Crystal record: NbMoNi6 (P-3m1)

NbMoNi6 was modelled from MoCo3 (P63/mmc) by replacing Co by Ni, then making a 2 + 2 superlattice of Mo and Nb (0001) planes.

The geometry is from r2SCAN (VASP, 450 eV cutoff) under symmetry constraints. Single-point runs followed with all-electron WC (FLEUR). Values from PBEsol (VASP) and the machine-learned potential SevenNet-l3i5 follow a separate relaxation.

Computing times, on virtual CPUs of a shared Intel Xeon server
Method | k-points | One run
r2SCAN (VASP) | 7×7×4 | not given
PBEsol (VASP) | 7×7×4 | not given
WC (FLEUR) | 7×7×4 | 6.9 min on 4 CPUs
MGGAC (VASP) | 7×7×4 | not given
r2SCAN+rVV10 (VASP) | 7×7×4 | not given
SevenNet-l3i5 | n/a | 1.5 s on 1 CPU
One run is the wall time to compute the 16-atom cell from scratch, at fixed geometry with those k-points, plus any analysis of its bands, orbitals and charges, which differs between methods.

The properties listed below are for a state with no moment on Ni. The density of states is a broadened average over interpolated bands, and can be 20% or more from the value at the Fermi level itself.

The crystal is trigonal, P-3m1 (No. 164), with a = 5.049 Å, c = 8.563 Å. Its sites are Ni 6i (0.1644, 0.3288, 0.128), 6i (0.3305, 0.1652, 0.378); Nb 2d (2/3, 1/3, 0.123); Mo 2d (1/3, 2/3, 0.374).

At 0 K, SevenNet-l3i5 finds no imaginary vibration in a supercell of 64 atoms.

Method | Formation energy (eV/atom) | Volume per atom (Å³) | Bulk modulus (GPa) | Density of states within 0.4 eV of E_F (states/eV per atom)
r2SCAN | −0.134 | 11.81 | n/a | 0.75
PBEsol | −0.191 | 11.67 | n/a | 0.81
SevenNet-l3i5 | −0.191 | 12.11 | 210 | n/a
WC | n/a | n/a | n/a | 0.81

It has no band gap in r2SCAN, and the states at the Fermi level are mainly Ni d and Mo d.